Relaxed structures: Ti2Sn

Films of Ti2Sn with (001) faces were cut to different thicknesses. Each has the bulk's composition, and bare surfaces. Indices refer to the conventional cell of the ordered crystal (Pnma). The in-plane lattice was held at the bulk's, and all atoms relaxed.

Ti2Sn (Pnma), relaxed in r2SCAN (VASP):
{"group": "Pnma", "cell": {"a": 5.58, "b": 4.559, "c": 8.644}, "sites": [["Sn", "4c", 0.1691, 0.25, 0.135], ["Ti", "4c", 0.1187, 0.25, 0.801], ["Ti", "4c", 0.1489, 0.25, 0.4692]]}

Ti2Sn (Pnma), relaxed in PBEsol (Quantum ESPRESSO):
{"group": "Pnma", "cell": {"a": 5.523, "b": 4.53, "c": 8.559}, "sites": [["Sn", "4c", 0.1667, 0.25, 0.1353], ["Ti", "4c", 0.122, 0.25, 0.8012], ["Ti", "4c", 0.1475, 0.25, 0.4705]]}

The (001) surface of Ti2Sn (Pnma), 4.3 Å film, relaxed in r2SCAN (VASP):
6
Lattice="5.5783 0 0 0 4.5601 0 0 0 16.3992" pbc="T T F"
Sn 3.733 1.14 6.683
Ti 2.001 3.42 6.92
Ti 0.731 1.14 8.236
Ti 4.848 3.42 8.163
Ti 3.578 1.14 9.479
Sn 1.845 3.42 9.716

The (001) surface of Ti2Sn (Pnma), 4.3 Å film, relaxed in PBEsol (Quantum ESPRESSO):
6
Lattice="5.5233 0 0 0 4.5297 0 0 0 16.3992" pbc="T T F"
Sn 3.717 1.132 6.687
Ti 1.964 3.397 6.94
Ti 0.735 1.132 8.241
Ti 4.789 3.397 8.158
Ti 3.559 1.132 9.459
Sn 1.807 3.397 9.712

The (001) surface of Ti2Sn (Pnma), 8.6 Å film, relaxed in r2SCAN (VASP):
12
Lattice="5.5783 0 0 0 4.5601 0 0 0 20.6744" pbc="T T F"
Sn 3.743 1.14 6.83
Ti 1.978 3.42 6.75
Ti 0.881 1.14 7.996
Ti 4.822 3.42 8.262
Sn 1.836 3.42 9.495
Ti 3.474 1.14 9.801
Ti 0.685 1.14 10.874
Sn 4.625 3.42 11.179
Ti 2.033 3.42 12.413
Ti 3.671 1.14 12.679
Sn 0.954 1.14 13.844
Ti 4.767 3.42 13.924

The (001) surface of Ti2Sn (Pnma), 8.6 Å film, relaxed in PBEsol (Quantum ESPRESSO):
12
Lattice="5.5233 0 0 0 4.5297 0 0 0 20.6744" pbc="T T F"
Ti 1.887 3.397 6.773
Sn 3.693 1.132 6.866
Ti 0.857 1.132 8.026
Ti 4.794 3.397 8.285
Sn 1.859 3.397 9.497
Ti 3.48 1.132 9.809
Ti 0.718 1.132 10.866
Sn 4.621 3.397 11.178
Ti 2.033 3.397 12.389
Ti 3.618 1.132 12.648
Sn 0.931 1.132 13.808
Ti 4.649 3.397 13.902

The (001) surface of Ti2Sn (Pnma), 12.8 Å film, relaxed in r2SCAN (VASP):
18
Lattice="5.5783 0 0 0 4.5601 0 0 0 24.9496" pbc="T T F"
Ti 1.845 3.42 6.686
Sn 3.638 1.14 6.814
Ti 0.774 1.14 7.949
Ti 4.743 3.42 8.242
Sn 1.786 3.42 9.418
Ti 3.434 1.14 9.826
Ti 0.633 1.14 10.834
Sn 4.598 3.42 11.24
Ti 1.942 3.42 12.25
Ti 3.636 1.14 12.7
Sn 0.98 1.14 13.71
Ti 4.946 3.42 14.116
Ti 2.144 3.42 15.124
Sn 3.792 1.14 15.532
Ti 0.835 1.14 16.708
Ti 4.804 3.42 17.001
Sn 1.94 3.42 18.135
Ti 3.733 1.14 18.264

The (001) surface of Ti2Sn (Pnma), 12.8 Å film, relaxed in PBEsol (Quantum ESPRESSO):
18
Lattice="5.5233 0 0 0 4.5297 0 0 0 24.9496" pbc="T T F"
Ti 1.68 3.397 6.724
Sn 3.546 1.132 6.882
Ti 0.717 1.132 7.999
Ti 4.692 3.397 8.288
Sn 1.787 3.397 9.44
Ti 3.418 1.132 9.864
Ti 0.646 1.132 10.854
Sn 4.569 3.397 11.252
Ti 1.933 3.397 12.259
Ti 3.59 1.132 12.69
Sn 0.954 1.132 13.698
Ti 4.877 3.397 14.095
Ti 2.105 3.397 15.086
Sn 3.736 1.132 15.51
Ti 0.831 1.132 16.662
Ti 4.806 3.397 16.951
Sn 1.977 3.397 18.067
Ti 3.843 1.132 18.225

The (001) surface of Ti2Sn (Pnma), 17.1 Å film, relaxed in r2SCAN (VASP):
24
Lattice="5.5783 0 0 0 4.5601 0 0 0 29.2249" pbc="T T F"
Ti 1.892 3.42 6.65
Sn 3.685 1.14 6.787
Ti 0.821 1.14 7.915
Ti 4.791 3.42 8.217
Sn 1.839 3.42 9.381
Ti 3.481 1.14 9.805
Ti 0.682 1.14 10.788
Sn 4.652 3.42 11.232
Ti 1.989 3.42 12.21
Ti 3.671 1.14 12.689
Sn 1.004 1.14 13.649
Ti 4.963 3.42 14.144
Ti 2.174 3.42 15.081
Sn 3.793 1.14 15.576
Ti 0.882 1.14 16.536
Ti 4.778 3.42 17.015
Sn 1.863 3.42 17.993
Ti 3.471 1.14 18.437
Ti 0.692 1.14 19.42
Sn 4.628 3.42 19.844
Ti 2.001 3.42 21.007
Ti 3.61 1.14 21.31
Sn 0.896 1.14 22.438
Ti 4.681 3.42 22.574

The (001) surface of Ti2Sn (Pnma), 17.1 Å film, relaxed in PBEsol (Quantum ESPRESSO):
24
Lattice="5.5233 0 0 0 4.5297 0 0 0 29.2249" pbc="T T F"
Ti 1.746 3.397 6.713
Sn 3.614 1.132 6.878
Ti 0.785 1.132 7.989
Ti 4.76 3.397 8.289
Sn 1.86 3.397 9.426
Ti 3.485 1.132 9.866
Ti 0.712 1.132 10.83
Sn 4.639 3.397 11.271
Ti 1.993 3.397 12.242
Ti 3.64 1.132 12.699
Sn 0.994 1.132 13.663
Ti 4.912 3.397 14.149
Ti 2.151 3.397 15.076
Sn 3.756 1.132 15.562
Ti 0.878 1.132 16.526
Ti 4.754 3.397 16.983
Sn 1.878 3.397 17.954
Ti 3.474 1.132 18.395
Ti 0.723 1.132 19.359
Sn 4.621 3.397 19.799
Ti 1.998 3.397 20.936
Ti 3.546 1.132 21.236
Sn 0.853 1.132 22.346
Ti 4.508 3.397 22.512
